Relaxed structures: Hf3Zr2Se10

Sheets with different numbers of layers were taken from layered Hf3Zr2Se10, stacked as in the bulk. Each sheet stands free in vacuum, and its atoms and in-plane lattice relaxed.

Hf3Zr2Se10 (C2/m), relaxed in rVV10 (our DFT code):
{"group": "C2/m", "cell": {"a": 23.322, "b": 3.813, "c": 9.033, "beta": 104.7}, "sites": [["Hf", "2c", 0, 0, 0.5], ["Hf", "4i", 0.0998, 0.5, 0.3002], ["Se", "4i", 0.018, 0.5, 0.7199], ["Se", "4i", 0.0813, 0, 0.0807], ["Se", "4i", 0.1177, 0, 0.5205], ["Se", "4i", 0.1816, 0.5, 0.8781], ["Se", "4i", 0.2175, 0.5, 0.3227], ["Zr", "4i", 0.1999, 0, 0.1002]]}

Hf3Zr2Se10 (C2/m), relaxed in r2SCAN+D3(BJ) (our DFT code):
{"group": "C2/m", "cell": {"a": 23.149, "b": 3.77, "c": 8.986, "beta": 104.11}, "sites": [["Hf", "2c", 0, 0, 0.5], ["Hf", "4i", 0.0996, 0.5, 0.3005], ["Se", "4i", 0.0171, 0.5, 0.7168], ["Se", "4i", 0.0821, 0, 0.084], ["Se", "4i", 0.1166, 0, 0.5176], ["Se", "4i", 0.1826, 0.5, 0.881], ["Se", "4i", 0.2163, 0.5, 0.32], ["Zr", "4i", 0.1997, 0, 0.1003]]}

A sheet of Hf3Zr2Se10 (C2/m), 1 layer, relaxed in HSE06+D3 (VASP):
15
Lattice="3.7622 0 0 -1.8811 16.2676 0 0 0 16.2033" pbc="T T F"
Se 0 1.055 6.536
Se 1.881 4.344 6.53
Se 0 7.623 6.545
Se 0 14.087 6.546
Se 1.881 10.85 6.555
Zr 0 3.244 8.094
Zr 1.881 6.519 8.109
Hf 0 9.776 8.111
Hf 1.881 13.015 8.102
Hf 0 16.255 8.092
Se 1.881 15.181 9.649
Se 1.881 2.14 9.658
Se 0 5.419 9.674
Se 1.881 8.708 9.668
Se 0 11.944 9.657

A sheet of Hf3Zr2Se10 (C2/m), 1 layer, relaxed in rVV10 (our DFT code):
15
Lattice="3.8215 0 0 -1.9108 16.4661 0 0 0 16.2033" pbc="T T F"
Se 0 1.073 6.508
Se 1.911 4.396 6.504
Se 0 7.71 6.518
Se 1.911 10.98 6.526
Se 0 14.261 6.518
Zr 0 3.288 8.096
Zr 1.911 6.594 8.108
Hf 0 9.89 8.111
Hf 1.911 13.174 8.102
Hf 0 16.458 8.093
Se 1.911 2.173 9.685
Se 0 5.486 9.699
Se 1.911 8.809 9.695
Se 0 12.088 9.686
Se 1.911 15.369 9.677

A sheet of Hf3Zr2Se10 (C2/m), 1 layer, relaxed in r2SCAN+D3(BJ) (our DFT code):
15
Lattice="3.784 0 0 -1.892 16.3233 0 0 0 16.2033" pbc="T T F"
Se 0 1.059 6.536
Se 1.892 4.359 6.532
Se 0 7.648 6.548
Se 0 14.136 6.547
Se 1.892 10.886 6.556
Zr 0 3.257 8.094
Zr 1.892 6.54 8.109
Hf 0 9.808 8.111
Hf 1.892 13.06 8.102
Hf 0 16.312 8.092
Se 1.892 15.234 9.647
Se 1.892 2.148 9.656
Se 0 5.437 9.672
Se 1.892 8.737 9.667
Se 0 11.984 9.657

A sheet of Hf3Zr2Se10 (C2/m), 2 layers, relaxed in HSE06+D3 (VASP):
30
Lattice="3.758 0 0 -1.879 16.2498 0 0 0 22.396" pbc="T T F"
Se 0 1.053 6.466
Se 1.879 4.338 6.454
Se 0 7.617 6.466
Se 1.879 10.842 6.479
Se 0 14.074 6.476
Zr 0 3.243 8.023
Zr 1.879 6.513 8.031
Hf 0 9.765 8.034
Hf 1.879 13.002 8.032
Hf 0 16.239 8.025
Se 1.879 2.141 9.587
Se 0 5.417 9.596
Se 1.879 8.698 9.589
Se 0 11.928 9.584
Se 1.879 15.165 9.58
Se 0 1.115 12.809
Se 1.879 4.341 12.816
Se 0 7.577 12.812
Se 1.879 10.807 12.808
Se 0 14.088 12.8
Zr 1.879 0.013 14.373
Hf 0 3.266 14.371
Hf 1.879 6.503 14.364
Hf 0 9.74 14.362
Zr 1.879 12.993 14.365
Se 1.879 2.203 15.93
Se 0 5.431 15.92
Se 1.879 8.664 15.917
Se 0 11.889 15.931
Se 1.879 15.168 15.942

A sheet of Hf3Zr2Se10 (C2/m), 2 layers, relaxed in rVV10 (our DFT code):
30
Lattice="3.8199 0 0 -1.91 16.4579 0 0 0 22.396" pbc="T T F"
Se 0 1.07 6.509
Se 1.91 4.388 6.498
Se 0 7.704 6.506
Se 1.91 10.976 6.517
Se 0 14.254 6.517
Zr 0 3.288 8.096
Zr 1.91 6.59 8.098
Hf 0 9.882 8.099
Hf 1.91 13.167 8.1
Hf 0 16.451 8.094
Se 1.91 2.173 9.688
Se 0 5.486 9.695
Se 1.91 8.802 9.686
Se 0 12.076 9.683
Se 1.91 15.358 9.681
Se 0 1.124 12.708
Se 1.91 4.397 12.715
Se 0 7.679 12.713
Se 1.91 10.953 12.71
Se 0 14.269 12.701
Zr 1.91 0.009 14.3
Hf 0 3.304 14.302
Hf 1.91 6.589 14.296
Hf 0 9.873 14.297
Zr 1.91 13.165 14.298
Se 1.91 2.227 15.887
Se 0 5.501 15.879
Se 1.91 8.78 15.879
Se 0 12.051 15.89
Se 1.91 15.367 15.898

A sheet of Hf3Zr2Se10 (C2/m), 2 layers, relaxed in r2SCAN+D3(BJ) (our DFT code):
30
Lattice="3.7798 0 0 -1.8899 16.3044 0 0 0 22.396" pbc="T T F"
Se 0 1.057 6.533
Se 1.89 4.351 6.521
Se 0 7.64 6.53
Se 1.89 10.877 6.543
Se 0 14.122 6.542
Zr 0 3.255 8.09
Zr 1.89 6.533 8.095
Hf 0 9.796 8.096
Hf 1.89 13.045 8.097
Hf 0 16.295 8.091
Se 0 11.966 9.648
Se 1.89 15.216 9.646
Se 1.89 2.149 9.653
Se 0 5.436 9.66
Se 1.89 8.726 9.651
Se 0 1.117 12.744
Se 0 7.605 12.748
Se 1.89 10.845 12.745
Se 0 14.135 12.736
Se 1.89 4.355 12.75
Zr 1.89 0.011 14.306
Hf 0 3.276 14.305
Hf 1.89 6.526 14.299
Hf 0 9.775 14.3
Zr 1.89 13.038 14.301
Se 1.89 2.209 15.863
Se 0 5.449 15.854
Se 1.89 8.694 15.853
Se 0 11.931 15.866
Se 1.89 15.22 15.875
